Relaxed structures: UNi2P2

One point defect at a time was put into UNi2P2: P vacancy; Ni vacancy; P-on-Ni antisite. The perfect cell has 25 atoms. In each cell the atoms and the lattice relaxed.

A neutral P vacancy in UNi2P2 (I4/mmm), 25-atom cell, spin-polarized, relaxed in LDA:
{"group": "I4", "cell": {"a": 8.225, "c": 9.574}, "sites": [["Ni", "4b", 0, 0.5, 0.0542], ["Ni", "8c", 0.0959, 0.8095, 0.5412], ["Ni", "8c", 0.099, 0.7995, 0.0512], ["P", "2a", 0, 0, 0.1885], ["P", "8c", 0.0983, 0.2962, 0.6797], ["P", "8c", 0.1018, 0.3014, 0.9218], ["U", "2a", 0, 0, 0.7971], ["U", "8c", 0.0997, 0.2976, 0.3025]]}

A neutral P vacancy in UNi2P2 (I4/mmm), 25-atom cell, spin-polarized, relaxed in r2SCAN (doubtful):
{"group": "I4", "cell": {"a": 8.481, "c": 9.734}, "sites": [["Ni", "4b", 0, 0.5, 0.0516], ["Ni", "8c", 0.0974, 0.7978, 0.0458], ["Ni", "8c", 0.0976, 0.8044, 0.5523], ["P", "2a", 0, 0, 0.1749], ["P", "8c", 0.101, 0.2998, 0.6757], ["P", "8c", 0.1064, 0.3033, 0.925], ["U", "2a", 0, 0, 0.7996], ["U", "8c", 0.0988, 0.2948, 0.3017]]}

A neutral Ni vacancy in UNi2P2 (I4/mmm), 25-atom cell, spin-polarized, relaxed in LDA:
{"group": "I-4", "cell": {"a": 8.247, "c": 9.618}, "sites": [["Ni", "2d", 0, 0.5, 0.75], ["Ni", "8g", 0.101, 0.8015, 0.2514], ["Ni", "8g", 0.1027, 0.802, 0.7505], ["P", "4e", 0, 0, 0.3817], ["P", "8g", 0.0953, 0.3087, 0.1267], ["P", "8g", 0.0996, 0.299, 0.881], ["U", "2a", 0, 0, 0], ["U", "8g", 0.0992, 0.3034, 0.4977]]}

A neutral Ni vacancy in UNi2P2 (I4/mmm), 25-atom cell, spin-polarized, relaxed in r2SCAN (doubtful):
{"group": "I-4", "cell": {"a": 8.551, "c": 9.654}, "sites": [["Ni", "2d", 0, 0.5, 0.75], ["Ni", "8g", 0.1012, 0.801, 0.2535], ["Ni", "8g", 0.1043, 0.8032, 0.7496], ["P", "4e", 0, 0, 0.379], ["P", "8g", 0.0948, 0.3056, 0.1284], ["P", "8g", 0.0978, 0.2975, 0.8731], ["U", "2a", 0, 0, 0], ["U", "8g", 0.0982, 0.3058, 0.4968]]}

A neutral P-on-Ni antisite in UNi2P2 (I4/mmm), 25-atom cell, spin-polarized, relaxed in PBEsol:
{"group": "I-4", "cell": {"a": 8.245, "c": 10.041}, "sites": [["Ni", "2d", 0, 0.5, 0.75], ["Ni", "8g", 0.0977, 0.7948, 0.2547], ["Ni", "8g", 0.1002, 0.8038, 0.7487], ["P", "2c", 0, 0.5, 0.25], ["P", "4e", 0, 0, 0.3831], ["P", "8g", 0.1033, 0.2962, 0.8716], ["P", "8g", 0.1087, 0.2847, 0.1021], ["U", "2a", 0, 0, 0], ["U", "8g", 0.0934, 0.3115, 0.4948]]}

A neutral P-on-Ni antisite in UNi2P2 (I4/mmm), 25-atom cell, spin-polarized, relaxed in LDA:
{"group": "I-4", "cell": {"a": 8.203, "c": 9.928}, "sites": [["Ni", "2d", 0, 0.5, 0.75], ["Ni", "8g", 0.0979, 0.7953, 0.2544], ["Ni", "8g", 0.1, 0.8038, 0.7489], ["P", "2c", 0, 0.5, 0.25], ["P", "4e", 0, 0, 0.3825], ["P", "8g", 0.1032, 0.2966, 0.8712], ["P", "8g", 0.1091, 0.2845, 0.1024], ["U", "2a", 0, 0, 0], ["U", "8g", 0.0934, 0.3115, 0.4945]]}

A neutral P-on-Ni antisite in UNi2P2 (I4/mmm), 25-atom cell, spin-polarized, relaxed in r2SCAN (doubtful):
{"group": "I-4", "cell": {"a": 8.33, "c": 10.543}, "sites": [["Ni", "2d", 0, 0.5, 0.75], ["Ni", "8g", 0.0939, 0.7846, 0.2488], ["Ni", "8g", 0.1038, 0.8016, 0.7576], ["P", "2c", 0, 0.5, 0.25], ["P", "4e", 0, 0, 0.3572], ["P", "8g", 0.1065, 0.2975, 0.8641], ["P", "8g", 0.1067, 0.2912, 0.1056], ["U", "2a", 0, 0, 0], ["U", "8g", 0.0933, 0.299, 0.4988]]}
